Relaxed structures: Co5GaC2

Biaxial strain was applied to Co5GaC2 in the (001) plane. Positive strain is tensile. Indices refer to the conventional cell of the ordered crystal (Immm). The atoms and the rest of the lattice relaxed, so that the only stress is the imposed one.

Co5GaC2 (Immm), spin-polarized, relaxed in PBEsol:
{"group": "Immm", "cell": {"a": 2.82, "b": 4.952, "c": 10.699}, "sites": [["C", "4i", 0, 0, 0.2002], ["Co", "2a", 0, 0, 0], ["Co", "8l", 0, 0.2573, 0.3422], ["Ga", "2d", 0, 0.5, 0]]}

Co5GaC2 (Immm), spin-polarized, relaxed in r2SCAN (doubtful):
{"group": "Immm", "cell": {"a": 2.697, "b": 5.044, "c": 11.196}, "sites": [["C", "4i", 0, 0, 0.2101], ["Co", "2a", 0, 0, 0], ["Co", "8l", 0, 0.2555, 0.3427], ["Ga", "2d", 0, 0.5, 0]]}

Co5GaC2 (Immm), -0.5% biaxial strain in the (001) plane, spin-polarized, relaxed in PBEsol:
{"group": "Immm", "cell": {"a": 2.806, "b": 4.927, "c": 10.766}, "sites": [["C", "4i", 0, 0, 0.2005], ["Co", "2a", 0, 0, 0], ["Co", "8l", 0, 0.2566, 0.3422], ["Ga", "2d", 0, 0.5, 0]]}

Co5GaC2 (Immm), -0.5% biaxial strain in the (001) plane, spin-polarized, relaxed in r2SCAN (doubtful):
{"group": "Immm", "cell": {"a": 2.685, "b": 5.017, "c": 11.26}, "sites": [["C", "4i", 0, 0, 0.2103], ["Co", "2a", 0, 0, 0], ["Co", "8l", 0, 0.2551, 0.3426], ["Ga", "2d", 0, 0.5, 0]]}

Co5GaC2 (Immm), +0.5% biaxial strain in the (001) plane, spin-polarized, relaxed in PBEsol:
{"group": "Immm", "cell": {"a": 2.834, "b": 4.976, "c": 10.632}, "sites": [["C", "4i", 0, 0, 0.1999], ["Co", "2a", 0, 0, 0], ["Co", "8l", 0, 0.258, 0.3423], ["Ga", "2d", 0, 0.5, 0]]}

Co5GaC2 (Immm), +0.5% biaxial strain in the (001) plane, spin-polarized, relaxed in r2SCAN (doubtful):
{"group": "Immm", "cell": {"a": 2.712, "b": 5.068, "c": 11.13}, "sites": [["C", "4i", 0, 0, 0.2096], ["Co", "2a", 0, 0, 0], ["Co", "8l", 0, 0.2558, 0.3428], ["Ga", "2d", 0, 0.5, 0]]}

Co5GaC2 (Immm), +1% biaxial strain in the (001) plane, spin-polarized, relaxed in PBEsol:
{"group": "Immm", "cell": {"a": 2.848, "b": 5.001, "c": 10.566}, "sites": [["C", "4i", 0, 0, 0.1997], ["Co", "2a", 0, 0, 0], ["Co", "8l", 0, 0.2586, 0.3424], ["Ga", "2d", 0, 0.5, 0]]}

Co5GaC2 (Immm), +1% biaxial strain in the (001) plane, spin-polarized, relaxed in r2SCAN (doubtful):
{"group": "Immm", "cell": {"a": 2.726, "b": 5.093, "c": 11.064}, "sites": [["C", "4i", 0, 0, 0.2092], ["Co", "2a", 0, 0, 0], ["Co", "8l", 0, 0.2562, 0.3429], ["Ga", "2d", 0, 0.5, 0]]}

Co5GaC2 (Immm), +1% biaxial strain in the (001) plane, other dimensions held, spin-polarized, relaxed in PBEsol:
{"group": "Immm", "cell": {"a": 2.848, "b": 5.001, "c": 10.699}, "sites": [["C", "4i", 0, 0, 0.1998], ["Co", "2a", 0, 0, 0], ["Co", "8l", 0, 0.2586, 0.3418], ["Ga", "2d", 0, 0.5, 0]]}
